Relaxed structures: LiO

In LiO, every Li atom was replaced by K, Rb or Cs. Each began in the structure of LiO, and the atoms and the lattice relaxed within its symmetry.

LiO (P63/mmc), relaxed in revPBE+D3 (SIESTA):
{"group": "P6_3/mmc", "cell": {"a": 3.137, "c": 7.518}, "sites": [["Li", "2a", 0, 0, 0], ["Li", "2c", "1/3", "2/3", 0.25], ["O", "4f", "1/3", "2/3", 0.647]]}

KO (P63/mmc), relaxed in PBEsol (Quantum ESPRESSO) (doubtful):
{"group": "P6_3/mmc", "cell": {"a": 4.263, "c": 8.852}, "sites": [["K", "2a", 0, 0, 0], ["K", "2c", "1/3", "2/3", 0.25], ["O", "4f", "1/3", "2/3", 0.6639]]}

KO (P63/mmc), relaxed in PBE (VASP):
{"group": "P6_3/mmc", "cell": {"a": 4.356, "c": 9.23}, "sites": [["K", "2a", 0, 0, 0], ["K", "2c", "1/3", "2/3", 0.25], ["O", "4f", "1/3", "2/3", 0.6661]]}

KO (P63/mmc), relaxed in revPBE+D3 (SIESTA) (doubtful: it relaxed to a cell whose proportions differ from the given one's by over 8%):
{"group": "P6_3/mmc", "cell": {"a": 4.472, "c": 8.571}, "sites": [["K", "2a", 0, 0, 0], ["K", "2c", "1/3", "2/3", 0.25], ["O", "4f", "1/3", "2/3", 0.6593]]}

RbO (P63/mmc), unstable to distortion according to a learned potential, relaxed in PBEsol (Quantum ESPRESSO):
{"group": "P6_3/mmc", "cell": {"a": 4.52, "c": 9.24}, "sites": [["O", "4f", "1/3", "2/3", 0.6678], ["Rb", "2a", 0, 0, 0], ["Rb", "2c", "1/3", "2/3", 0.25]]}

RbO (P63/mmc), unstable to distortion according to a learned potential, relaxed in PBE (VASP):
{"group": "P6_3/mmc", "cell": {"a": 4.617, "c": 9.645}, "sites": [["O", "4f", "1/3", "2/3", 0.6699], ["Rb", "2a", 0, 0, 0], ["Rb", "2c", "1/3", "2/3", 0.25]]}

RbO (P63/mmc), unstable to distortion according to a learned potential, relaxed in revPBE+D3 (SIESTA) (doubtful: it relaxed to a cell whose proportions differ from the given one's by over 8%):
{"group": "P6_3/mmc", "cell": {"a": 4.745, "c": 8.876}, "sites": [["O", "4f", "1/3", "2/3", 0.6624], ["Rb", "2a", 0, 0, 0], ["Rb", "2c", "1/3", "2/3", 0.25]]}

CsO (P63/mmc), unstable to distortion according to a learned potential, relaxed in PBEsol (Quantum ESPRESSO):
{"group": "P6_3/mmc", "cell": {"a": 4.765, "c": 9.859}, "sites": [["Cs", "2a", 0, 0, 0], ["Cs", "2c", "1/3", "2/3", 0.25], ["O", "4f", "1/3", "2/3", 0.6737]]}

CsO (P63/mmc), unstable to distortion according to a learned potential, relaxed in PBE (VASP):
{"group": "P6_3/mmc", "cell": {"a": 4.894, "c": 10.334}, "sites": [["Cs", "2a", 0, 0, 0], ["Cs", "2c", "1/3", "2/3", 0.25], ["O", "4f", "1/3", "2/3", 0.6759]]}

CsO (P63/mmc), unstable to distortion according to a learned potential, relaxed in revPBE+D3 (SIESTA):
{"group": "P6_3/mmc", "cell": {"a": 4.959, "c": 9.86}, "sites": [["Cs", "2a", 0, 0, 0], ["Cs", "2c", "1/3", "2/3", 0.25], ["O", "4f", "1/3", "2/3", 0.6717]]}
